Relaxed structures: NiCu2

Films of NiCu2 with (010) faces were cut to different thicknesses. Each has the bulk's composition, and bare surfaces. The in-plane lattice was held at the bulk's, and all atoms relaxed.

NiCu2 (Immm), relaxed in PBE (VASP):
{"group": "Immm", "cell": {"a": 2.532, "b": 3.593, "c": 7.611}, "sites": [["Cu", "4i", 0, 0, 0.1654], ["Ni", "2c", 0, 0, 0.5]]}

The (010) surface of NiCu2 (Immm), 3.6 Å film, relaxed in PBE (VASP):
6
Lattice="7.6106 0 0 0 2.532 0 0 0 14.7966" pbc="T T F"
Cu 2.488 1.266 6.48
Cu 5.123 1.266 6.48
Ni 0 1.266 6.681
Ni 3.805 0 8.116
Cu 1.317 0 8.316
Cu 6.293 0 8.316

The (010) surface of NiCu2 (Immm), 5.4 Å film, relaxed in PBE (VASP):
9
Lattice="7.6106 0 0 0 2.532 0 0 0 16.5933" pbc="T T F"
Ni 0 1.266 6.534
Cu 2.531 1.266 6.538
Cu 5.08 1.266 6.538
Cu 1.248 0 8.297
Ni 3.805 0 8.297
Cu 6.363 0 8.297
Ni 0 1.266 10.059
Cu 2.531 1.266 10.055
Cu 5.08 1.266 10.055

The (010) surface of NiCu2 (Immm), 7.2 Å film, relaxed in PBE (VASP):
12
Lattice="7.6106 0 0 0 2.532 0 0 0 18.3899" pbc="T T F"
Cu 2.515 1.266 6.53
Cu 5.096 1.266 6.53
Ni 0 1.266 6.574
Ni 3.805 0 8.239
Cu 1.252 0 8.311
Cu 6.359 0 8.311
Cu 2.553 1.266 10.079
Cu 5.057 1.266 10.079
Ni 0 1.266 10.151
Ni 3.805 0 11.816
Cu 1.291 0 11.86
Cu 6.32 0 11.86

The (010) surface of NiCu2 (Immm), 9.0 Å film, relaxed in PBE (VASP):
15
Lattice="7.6106 0 0 0 2.532 0 0 0 20.1865" pbc="T T F"
Cu 2.524 1.266 6.526
Cu 5.087 1.266 6.526
Ni 0 1.266 6.563
Cu 1.26 0 8.301
Ni 3.805 0 8.26
Cu 6.351 0 8.301
Ni 0 1.266 10.093
Cu 2.556 1.266 10.093
Cu 5.054 1.266 10.093
Cu 1.26 0 11.886
Ni 3.805 0 11.927
Cu 6.351 0 11.886
Ni 0 1.266 13.623
Cu 2.524 1.266 13.66
Cu 5.087 1.266 13.66
